Relaxed structures: Sc2CoSi2

The amount of Bi in Sc2CoSi2 was varied, by putting it in place of one Si atom (next to 1 Co, 7 Sc and 1 Si) in cells of 30, 20 and 10 atoms. In each cell the atoms and the lattice relaxed.

Sc2CoSi2 (C2/m), relaxed in r2SCAN:
{"group": "C2/m", "cell": {"a": 9.845, "b": 3.939, "c": 9.41, "beta": 118.89}, "sites": [["Co", "4i", 0.2264, 0.5, 0.3769], ["Sc", "4i", 0.001, 0, 0.3291], ["Sc", "4i", 0.1839, 0, 0.1054], ["Si", "4i", 0.0114, 0.5, 0.8743], ["Si", "4i", 0.1458, 0.5, 0.5694]]}

Sc2CoSi2 (C2/m), relaxed in PBEsol:
{"group": "C2/m", "cell": {"a": 9.782, "b": 3.914, "c": 9.338, "beta": 118.85}, "sites": [["Co", "4i", 0.2259, 0.5, 0.3761], ["Sc", "4i", 0.0003, 0, 0.6718], ["Sc", "4i", 0.184, 0, 0.1048], ["Si", "4i", 0.0113, 0.5, 0.8739], ["Si", "4i", 0.1455, 0.5, 0.5695]]}

Sc2CoSi2 (C2/m), relaxed in HSE06:
{"group": "C2/m", "cell": {"a": 9.819, "b": 3.933, "c": 9.38, "beta": 118.95}, "sites": [["Co", "4i", 0.2285, 0.5, 0.3814], ["Sc", "4i", 0.0015, 0, 0.3295], ["Sc", "4i", 0.1835, 0, 0.1045], ["Si", "4i", 0.0118, 0.5, 0.8729], ["Si", "4i", 0.1467, 0.5, 0.5705]]}

Sc2CoSi2 (C2/m), relaxed in HSEsol:
{"group": "C2/m", "cell": {"a": 9.751, "b": 3.902, "c": 9.315, "beta": 118.97}, "sites": [["Co", "4i", 0.2281, 0.5, 0.3811], ["Sc", "4i", 0.0013, 0, 0.3295], ["Sc", "4i", 0.1835, 0, 0.1043], ["Si", "4i", 0.0113, 0.5, 0.8725], ["Si", "4i", 0.147, 0.5, 0.5706]]}

Bi substituting for Si (next to 1 Co, 7 Sc and 1 Si) in Sc2CoSi2 (C2/m), 8.33% Bi, relaxed in r2SCAN:
30
Lattice="4.9585 -5.948 -0.0169 -4.9585 -5.948 0.0169 4.6115 0 -8.3618" pbc="T T T"
Sc 5.999 -7.977 -7.524
Sc 5.999 -3.919 -7.524
Sc 0.851 -5.948 -7.444
Si 3.897 -9.903 -7.31
Bi 3.78 -5.948 -7.301
Si 3.897 -1.993 -7.31
Sc 8.04 -5.948 -5.63
Sc 3.082 -8.037 -5.514
Sc 3.082 -3.859 -5.514
Co 0.154 -7.924 -5.194
Co 0.154 -3.972 -5.194
Co 5.156 -5.948 -5.05
Si 1.168 -9.911 -4.767
Si 1.185 -5.948 -4.75
Si 1.168 -1.985 -4.767
Si 3.447 -9.938 -3.607
Si 3.422 -5.948 -3.576
Si 3.447 -1.958 -3.607
Co 4.46 -7.94 -3.167
Co -0.482 -5.948 -3.176
Co 4.46 -3.956 -3.167
Sc 1.521 -7.973 -2.766
Sc 1.521 -3.923 -2.766
Sc -3.447 -5.948 -2.72
Si 0.808 -5.948 -1.188
Si 0.71 -9.928 -1.052
Si 0.71 -1.968 -1.052
Sc -1.316 -8.019 -0.951
Sc -1.316 -3.877 -0.951
Sc 3.612 -5.948 -0.885

Bi substituting for Si (next to 1 Co, 7 Sc and 1 Si) in Sc2CoSi2 (C2/m), 8.33% Bi, relaxed in PBEsol:
30
Lattice="4.9254 -5.9095 -0.0123 -4.9254 -5.9095 0.0123 4.5731 0 -8.2922" pbc="T T T"
Sc 5.955 -7.93 -7.46
Sc 5.955 -3.889 -7.46
Sc 0.845 -5.91 -7.389
Si 3.866 -9.838 -7.245
Bi 3.754 -5.91 -7.245
Si 3.866 -1.981 -7.245
Sc 7.971 -5.91 -5.587
Sc 3.048 -7.979 -5.476
Sc 3.048 -3.84 -5.476
Co 0.147 -7.872 -5.165
Co 0.147 -3.947 -5.165
Co 5.114 -5.91 -5.018
Si 1.158 -9.845 -4.727
Si 1.177 -5.91 -4.714
Si 1.158 -1.974 -4.727
Si 3.417 -9.871 -3.578
Si 3.417 -1.948 -3.578
Si 3.391 -5.91 -3.542
Co 4.427 -7.887 -3.126
Co -0.484 -5.91 -3.143
Co 4.427 -3.932 -3.126
Sc 1.514 -7.921 -2.738
Sc -3.412 -5.91 -2.695
Sc 1.514 -3.898 -2.738
Si 0.804 -5.91 -1.177
Si 0.706 -9.865 -1.047
Si 0.706 -1.954 -1.047
Sc -1.313 -7.969 -0.942
Sc 3.588 -5.91 -0.869
Sc -1.313 -3.85 -0.942

Bi substituting for Si (next to 1 Co, 7 Sc and 1 Si) in Sc2CoSi2 (C2/m), 8.33% Bi, relaxed in HSE06:
30
Lattice="4.9445 -5.9403 -0.0178 -4.9445 -5.9403 0.0178 4.6001 0 -8.333" pbc="T T T"
Sc 5.981 -7.964 -7.508
Sc 5.981 -3.917 -7.508
Sc 0.846 -5.94 -7.425
Si 3.874 -9.891 -7.276
Bi 3.76 -5.94 -7.267
Si 3.874 -1.99 -7.276
Sc 8.019 -5.94 -5.606
Sc 3.079 -8.029 -5.492
Sc 3.079 -3.851 -5.492
Co 0.159 -7.915 -5.134
Co 0.159 -3.966 -5.134
Co 5.142 -5.94 -5.025
Si 1.163 -9.901 -4.762
Si 1.163 -1.98 -4.762
Si 1.175 -5.94 -4.732
Si 3.442 -9.928 -3.585
Si 3.421 -5.94 -3.559
Si 3.442 -1.953 -3.585
Co 4.448 -7.931 -3.195
Co -0.484 -5.94 -3.193
Co 4.448 -3.95 -3.195
Sc 1.517 -7.964 -2.756
Sc 1.517 -3.917 -2.756
Sc 6.44 -5.94 -2.748
Si 0.823 -5.94 -1.192
Si 0.721 -9.913 -1.056
Si 0.721 -1.967 -1.056
Sc -1.31 -8.009 -0.938
Sc 3.598 -5.94 -0.878
Sc -1.31 -3.871 -0.938

Bi substituting for Si (next to 1 Co, 7 Sc and 1 Si) in Sc2CoSi2 (C2/m), 8.33% Bi, relaxed in HSEsol:
30
Lattice="4.9094 -5.8938 -0.0182 -4.9094 -5.8938 0.0182 4.5683 0 -8.2694" pbc="T T T"
Sc 5.939 -7.899 -7.451
Sc 5.939 -3.888 -7.451
Sc 0.845 -5.894 -7.369
Si 3.851 -9.812 -7.216
Bi 3.737 -5.894 -7.21
Si 3.851 -1.975 -7.216
Sc 7.96 -5.894 -5.565
Sc 3.055 -7.963 -5.452
Sc 3.055 -3.825 -5.452
Co 0.156 -7.853 -5.098
Co 0.156 -3.935 -5.098
Co 5.102 -5.894 -4.991
Si 1.151 -9.823 -4.725
Si 1.164 -5.894 -4.697
Si 1.151 -1.965 -4.725
Si 3.421 -9.849 -3.558
Si 3.421 -1.938 -3.558
Si 3.401 -5.894 -3.53
Co 4.42 -7.869 -3.168
Co -0.479 -5.894 -3.166
Co 4.42 -3.919 -3.168
Sc 1.51 -7.901 -2.736
Sc 6.398 -5.894 -2.729
Sc 1.51 -3.887 -2.736
Si 0.812 -5.894 -1.185
Si 0.714 -9.836 -1.052
Si 0.714 -1.952 -1.052
Sc -1.302 -7.945 -0.928
Sc 3.573 -5.894 -0.868
Sc -1.302 -3.843 -0.928

Bi substituting for Si (next to 1 Co, 7 Sc and 1 Si) in Sc2CoSi2 (C2/m), 12.5% Bi, relaxed in r2SCAN:
20
Lattice="-4.9779 1.988 0.0254 4.9797 5.9685 -0.0226 -0.3359 -1.9922 -8.3961" pbc="T T T"
Sc -4.072 -0.057 -7.511
Sc 1.056 2.031 -7.55
Bi -1.187 0.017 -7.317
Si -1.057 3.965 -7.339
Sc 3.096 3.857 -5.554
Sc -1.892 2.116 -5.527
Co 0.154 3.982 -5.213
Co 0.218 -0.009 -5.074
Si 1.171 2 -4.789
Si 1.194 5.953 -4.795
Si -1.523 -0.004 -3.616
Si -1.506 3.977 -3.574
Co -0.483 1.989 -3.193
Co -0.483 5.961 -3.171
Sc 1.525 4.012 -2.785
Sc -3.429 1.949 -2.745
Si 0.807 1.989 -1.196
Si 0.739 5.962 -1.062
Sc 3.655 5.874 -0.983
Sc -1.325 4.08 -0.939

Bi substituting for Si (next to 1 Co, 7 Sc and 1 Si) in Sc2CoSi2 (C2/m), 12.5% Bi, relaxed in PBEsol:
20
Lattice="-4.9448 1.9751 0.0201 4.9469 5.9304 -0.0177 -0.3421 -1.979 -8.3282" pbc="T T T"
Sc -4.047 -0.055 -7.457
Sc 1.047 2.017 -7.485
Bi -1.182 0.019 -7.261
Si -1.052 3.938 -7.276
Sc -1.894 2.098 -5.491
Sc 3.063 3.838 -5.515
Co 0.145 3.956 -5.183
Co 0.21 -0.009 -5.046
Si 1.186 5.913 -4.759
Si 1.16 1.989 -4.745
Si -1.521 -0.005 -3.589
Si -1.506 3.953 -3.547
Co -0.488 1.975 -3.155
Co -0.481 5.925 -3.136
Sc 1.519 3.986 -2.759
Sc -3.4 1.937 -2.718
Si 0.802 1.978 -1.183
Si 0.734 5.922 -1.056
Sc 3.627 5.837 -0.967
Sc -1.32 4.053 -0.929

Bi substituting for Si (next to 1 Co, 7 Sc and 1 Si) in Sc2CoSi2 (C2/m), 12.5% Bi, relaxed in HSE06:
20
Lattice="-4.9612 1.9864 0.0229 4.9635 5.9649 -0.0177 -0.34 -1.9934 -8.3662" pbc="T T T"
Sc -4.063 -0.06 -7.497
Sc 1.045 2.027 -7.527
Bi -1.19 0.013 -7.28
Si -1.077 3.965 -7.305
Sc -1.884 2.117 -5.505
Sc 3.087 3.85 -5.527
Co 0.157 3.979 -5.15
Co 0.217 -0.009 -5.044
Si 1.16 1.996 -4.78
Si 1.182 5.95 -4.779
Si -1.512 -0.005 -3.598
Si -1.503 3.97 -3.549
Co -0.486 1.986 -3.212
Co -0.488 5.952 -3.194
Sc 1.514 4.007 -2.771
Sc -3.425 1.948 -2.738
Si 0.817 1.986 -1.195
Si 0.752 5.958 -1.065
Sc 3.641 5.87 -0.968
Sc -1.32 4.078 -0.926

Bi substituting for Si (next to 1 Co, 7 Sc and 1 Si) in Sc2CoSi2 (C2/m), 12.5% Bi, relaxed in HSEsol:
20
Lattice="-4.9258 1.9709 0.0231 4.9278 5.9176 -0.0183 -0.3367 -1.9774 -8.3" pbc="T T T"
Sc 1.038 2.008 -7.467
Sc -4.031 -0.055 -7.439
Bi -1.179 0.014 -7.222
Si -1.063 3.933 -7.242
Sc -1.873 2.096 -5.462
Sc 3.064 3.824 -5.485
Co 0.152 3.947 -5.112
Co 0.212 -0.009 -5.009
Si 1.15 1.981 -4.741
Si 1.17 5.902 -4.743
Si -1.498 -0.005 -3.569
Si -1.49 3.939 -3.521
Co -0.482 1.971 -3.184
Co -0.481 5.906 -3.167
Sc 1.506 3.976 -2.751
Sc -3.398 1.933 -2.718
Si 0.807 1.971 -1.188
Si 0.744 5.911 -1.06
Sc 3.615 5.826 -0.957
Sc -1.311 4.044 -0.915

Bi substituting for Si (next to 1 Co, 7 Sc and 1 Si) in Sc2CoSi2 (C2/m), 25% Bi, relaxed in r2SCAN:
10
Lattice="0 -3.9972 0 -5.0394 1.9986 0.0717 -0.2612 1.9986 -8.6029" pbc="T T T"
Sc -4.007 0 -7.716
Bi -1.146 0 -7.483
Sc -1.912 -1.999 -5.537
Co -4.798 1.999 -5.108
Si -3.822 0 -4.849
Si -1.489 0 -3.675
Co -0.445 -1.999 -3.271
Sc -3.435 -1.999 -2.792
Si -4.168 0 -1.165
Sc -1.281 0 -1.059

Bi substituting for Si (next to 1 Co, 7 Sc and 1 Si) in Sc2CoSi2 (C2/m), 25% Bi, relaxed in PBEsol:
10
Lattice="0 -3.9726 0 -5.0042 1.9863 0.0612 -0.2761 1.9863 -8.5185" pbc="T T T"
Sc -3.986 0 -7.639
Bi -1.141 0 -7.417
Sc -1.914 -1.986 -5.498
Co -4.778 1.986 -5.085
Si -3.799 0 -4.809
Si -1.495 0 -3.644
Co -0.452 -1.986 -3.226
Sc -3.411 -1.986 -2.767
Si -4.146 0 -1.157
Sc -1.28 0 -1.044

Bi substituting for Si (next to 1 Co, 7 Sc and 1 Si) in Sc2CoSi2 (C2/m), 25% Bi, relaxed in HSE06:
10
Lattice="0 -3.9939 0 -5.0212 1.997 0.0616 -0.2771 1.997 -8.5693" pbc="T T T"
Sc -4.006 0 -7.7
Bi -1.158 0 -7.45
Sc -1.91 -1.997 -5.516
Co -4.782 1.997 -5.08
Si -3.823 0 -4.842
Si -1.489 0 -3.656
Co -0.459 -1.997 -3.291
Sc -3.435 -1.997 -2.782
Si -4.148 0 -1.171
Sc -1.284 0 -1.05

Bi substituting for Si (next to 1 Co, 7 Sc and 1 Si) in Sc2CoSi2 (C2/m), 25% Bi, relaxed in HSEsol:
10
Lattice="0 -3.9644 0 -4.9825 1.9822 0.058 -0.2801 1.9822 -8.4918" pbc="T T T"
Sc -3.977 0 -7.63
Bi -1.148 0 -7.381
Sc -1.897 -1.982 -5.472
Co -4.752 1.982 -5.044
Si -3.798 0 -4.802
Si -1.478 0 -3.622
Co -0.455 -1.982 -3.259
Sc -3.409 -1.982 -2.761
Si -4.123 0 -1.165
Sc -1.278 0 -1.033
